Relaxed structures: Sn2PtS4Se2

Sheets with different numbers of layers were taken from layered Sn2PtS4Se2, stacked as in the bulk. Each sheet stands free in vacuum, and its atoms and in-plane lattice relaxed.

A sheet of Sn2PtS4Se2 (C2/m), 1 layer, relaxed in PBE+D3(BJ):
9
Lattice="3.6864 0 0 -1.8432 9.5173 0 0 0 16.0324" pbc="T T F"
S 1.843 5.224 6.502
Se 0 8.611 6.555
S 0 1.991 6.689
Pt 0 0 8.016
Sn 1.843 3.19 8.047
Sn 0 6.328 7.985
S 1.843 7.526 9.344
Se 1.843 0.906 9.478
S 0 4.294 9.53

A sheet of Sn2PtS4Se2 (C2/m), 2 layers, relaxed in PBE+D3(BJ):
18
Lattice="3.6954 0 0 -1.8477 9.5288 0 0 0 21.6567" pbc="T T F"
S 1.848 5.18 6.466
Se 0 8.594 6.555
S 0 1.934 6.693
Sn 0 6.289 7.946
Sn 1.848 3.155 8.028
Pt 1.848 9.481 8.03
S 1.848 7.462 9.315
Se 1.848 0.875 9.479
S 0 4.261 9.492
Se 0 1.988 12.177
S 0 8.131 12.164
S 1.848 4.929 12.342
Pt 1.848 2.911 13.627
Sn 1.848 9.236 13.629
Sn 0 6.103 13.711
S 1.848 0.929 14.963
Se 0 3.797 15.102
S 1.848 7.212 15.191
